Relaxed structures: CdZn3O4

In CdZn3O4, every Zn atom was replaced by Mg or Cu. Each began in the structure of CdZn3O4, and the atoms and the lattice relaxed within its symmetry.

CdZn3O4 (P-4m2), relaxed in r2SCAN (VASP):
{"group": "P-4m2", "cell": {"a": 3.295, "c": 9.5}, "sites": [["Cd", "1c", 0.5, 0.5, 0.5], ["O", "2g", 0, 0.5, 0.1158], ["O", "2g", 0, 0.5, 0.6525], ["Zn", "1b", 0.5, 0.5, 0], ["Zn", "2e", 0, 0, 0.2318]]}

CdZn3O4 (P-4m2), relaxed in LAK (VASP):
{"group": "P-4m2", "cell": {"a": 3.334, "c": 9.646}, "sites": [["Cd", "1c", 0.5, 0.5, 0.5], ["O", "2g", 0, 0.5, 0.1162], ["O", "2g", 0, 0.5, 0.6518], ["Zn", "1b", 0.5, 0.5, 0], ["Zn", "2e", 0, 0, 0.2324]]}

CdMg3O4 (P-4m2), relaxed in PBEsol (VASP):
{"group": "P-4m2", "cell": {"a": 3.314, "c": 9.402}, "sites": [["Cd", "1c", 0.5, 0.5, 0.5], ["Mg", "1b", 0.5, 0.5, 0], ["Mg", "2e", 0, 0, 0.2338], ["O", "2g", 0, 0.5, 0.1167], ["O", "2g", 0, 0.5, 0.6519]]}

CdMg3O4 (P-4m2), relaxed in LAK (VASP):
{"group": "P-4m2", "cell": {"a": 3.321, "c": 9.479}, "sites": [["Cd", "1c", 0.5, 0.5, 0.5], ["Mg", "1b", 0.5, 0.5, 0], ["Mg", "2e", 0, 0, 0.231], ["O", "2g", 0, 0.5, 0.1152], ["O", "2g", 0, 0.5, 0.6553]]}
